Relaxed structures: MgMnS2

One point defect at a time was put into MgMnS2: Mg vacancy; S vacancy (next to 3 Mg and 2 Mn); Cu interstitial. The perfect cell has 32 atoms. Its lattice was held, and the atoms relaxed.

MgMnS2 (Pm), spin-polarized, relaxed in PBE (VASP):
{"group": "Pm", "cell": {"a": 6.169, "b": 3.531, "c": 6.852, "beta": 92.24}, "sites": [["Mg", "1a", 0.4796, 0, 0.8975], ["Mg", "1b", 0.4796, 0.5, 0.3975], ["Mn", "1a", 0.976, 0, 0.0301], ["Mn", "1b", 0.9762, 0.5, 0.5301], ["S", "1a", 0.2698, 0, 0.5806], ["S", "1a", 0.7745, 0, 0.3222], ["S", "1b", 0.2697, 0.5, 0.0806], ["S", "1b", 0.7745, 0.5, 0.8222]]}

A neutral Mg vacancy in MgMnS2 (Pm), 32-atom cell, spin-polarized, relaxed in PBE (VASP):
31
Lattice="7.6613 0 -4.7961 0.9342 -7.0615 -6.0976 0.9342 7.0615 -6.0976" pbc="T T T"
S 6.598 0 -12.735
Mn 5.091 -1.769 -11.736
Mn 5.091 1.769 -11.736
Mn 2.441 0 -11.647
Mn 8.466 0 -11.229
Mn 8.483 -3.506 -11.03
Mn 8.483 3.506 -11.03
S 4.337 0 -10.18
S 4.402 -3.519 -10.016
S 4.402 3.519 -10.016
S 7.772 -5.223 -9.531
S 7.772 5.223 -9.531
S 7.76 -1.787 -9.402
S 7.76 1.787 -9.402
Mg 2.055 -3.427 -9.159
Mg 2.055 3.427 -9.159
Mg 5.49 -5.298 -8.518
Mg 5.399 -1.757 -8.508
Mg 5.399 1.757 -8.508
Mg 5.49 5.298 -8.518
S 2.309 -5.268 -7.2
S 2.263 -1.859 -7.165
S 2.263 1.859 -7.165
S 2.309 5.268 -7.2
S 5.609 0 -6.726
S 5.717 -3.553 -6.577
S 5.717 3.553 -6.577
Mn 4.14 -1.753 -5.628
Mn 4.14 1.753 -5.628
S 3.429 0 -3.913
Mg 1.048 0 -2.985

A neutral S vacancy (next to 3 Mg and 2 Mn) in MgMnS2 (Pm), 32-atom cell, spin-polarized, relaxed in PBE (VASP):
31
Lattice="7.6613 0 -4.7961 0.9342 -7.0615 -6.0976 0.9342 7.0615 -6.0976" pbc="T T T"
S 6.452 0 -12.524
Mn 5 -1.821 -11.73
Mn 5 1.821 -11.73
Mn 8.391 -3.531 -11.07
Mn 8.425 0 -11.144
Mn 8.391 3.531 -11.07
S 4.423 -3.491 -10.01
S 4.423 3.491 -10.01
S 7.767 -1.754 -9.365
S 7.767 1.754 -9.365
S 7.844 -5.324 -9.329
Mg 2.629 0 -9.298
S 7.844 5.324 -9.329
Mg 2.075 -3.532 -9.134
Mg 2.075 3.532 -9.134
Mg 5.51 -5.307 -8.455
Mg 5.418 -1.7 -8.502
Mg 5.418 1.7 -8.502
Mg 5.51 5.307 -8.455
S 2.347 -1.745 -7.256
S 2.347 1.745 -7.256
S 2.313 -5.29 -7.245
S 2.313 5.29 -7.245
S 5.697 -3.522 -6.611
S 5.702 0 -6.567
S 5.697 3.522 -6.611
Mn 4.101 -1.763 -5.632
Mn 4.101 1.763 -5.632
Mn 7.501 0 -4.966
S 3.516 0 -3.866
Mg 1.159 0 -3.055

A neutral Cu interstitial in MgMnS2 (Pm), 32-atom cell, spin-polarized, relaxed in PBE (VASP):
33
Lattice="7.6613 0 -4.7961 0.9342 -7.0615 -6.0976 0.9342 7.0615 -6.0976" pbc="T T T"
S 6.686 0.053 -12.826
Mn 4.997 -1.814 -11.701
Mn 4.997 1.921 -11.701
Mn 8.419 -3.472 -11.028
Mn 8.419 3.579 -11.028
Cu 6.671 0.053 -10.548
S 4.332 -3.492 -9.968
S 4.327 0.053 -10.011
S 4.332 3.599 -9.968
S 7.701 -5.221 -9.306
S 7.716 -1.694 -9.348
S 7.716 1.801 -9.348
S 7.701 5.328 -9.306
Mg 2.002 -3.472 -9.083
Mg 2.002 3.579 -9.083
Mg 1.675 0.053 -8.919
Mg 5.353 -5.188 -8.433
Mg 5.288 -1.725 -8.414
Mg 5.288 1.832 -8.414
Mg 5.353 5.295 -8.433
S 2.3 -5.225 -7.209
S 2.439 -1.734 -7.209
S 2.439 1.841 -7.209
S 2.3 5.332 -7.209
S 5.769 0.053 -6.574
S 5.706 -3.473 -6.535
S 5.706 3.58 -6.535
Mn 1.729 0.053 -5.696
Mn 4.182 -1.691 -5.562
Mn 4.182 1.798 -5.562
Mn 7.474 0.053 -4.838
S 3.347 0.053 -3.932
Mg 0.883 0.053 -2.849
